Relaxed structures: Li2TaNbO6

Biaxial strain was applied to Li2TaNbO6 in the (0001) plane. Positive strain is tensile. Indices refer to the conventional cell of the ordered crystal (R-3). The atoms and the rest of the lattice relaxed, so that the only stress is the imposed one.

Li2TaNbO6 (R-3), -2.4% biaxial strain in the (0001) plane, relaxed in PBEsol (Quantum ESPRESSO):
{"group": "R-3", "cell": {"a": 5.038, "c": 13.968}, "sites": [["Li", "6c", 0, 0, 0.2881], ["Nb", "3a", 0, 0, 0], ["O", "18f", 0.0063, 0.3736, 0.2528], ["Ta", "3b", 0, 0, 0.5]]}

Li2TaNbO6 (R-3), -1.2% biaxial strain in the (0001) plane, relaxed in PBEsol (Quantum ESPRESSO):
{"group": "R-3", "cell": {"a": 5.1, "c": 13.845}, "sites": [["Li", "6c", 0, 0, 0.2838], ["Nb", "3a", 0, 0, 0], ["O", "18f", 0.0059, 0.6287, 0.2527], ["Ta", "3b", 0, 0, 0.5]]}

Li2TaNbO6 (R-3), +1.2% biaxial strain in the (0001) plane, relaxed in PBEsol (Quantum ESPRESSO):
{"group": "R-3", "cell": {"a": 5.224, "c": 13.606}, "sites": [["Li", "6c", 0, 0, 0.2754], ["Nb", "3a", 0, 0, 0], ["O", "18f", 0.0049, 0.3844, 0.2523], ["Ta", "3b", 0, 0, 0.5]]}

Li2TaNbO6 (R-3), +2.4% biaxial strain in the (0001) plane, relaxed in PBEsol (Quantum ESPRESSO):
{"group": "R-3", "cell": {"a": 5.286, "c": 13.494}, "sites": [["Li", "6c", 0, 0, 0.2716], ["Nb", "3a", 0, 0, 0], ["O", "18f", 0.0043, 0.6159, 0.252], ["Ta", "3b", 0, 0, 0.5]]}

Li2TaNbO6 (R-3), +2.4% biaxial strain in the (0001) plane, other dimensions held, relaxed in PBEsol (Quantum ESPRESSO):
{"group": "R-3", "cell": {"a": 5.286, "c": 13.723}, "sites": [["Li", "6c", 0, 0, 0.2759], ["Nb", "3a", 0, 0, 0], ["O", "18f", 0.0051, 0.6133, 0.2524], ["Ta", "3b", 0, 0, 0.5]]}
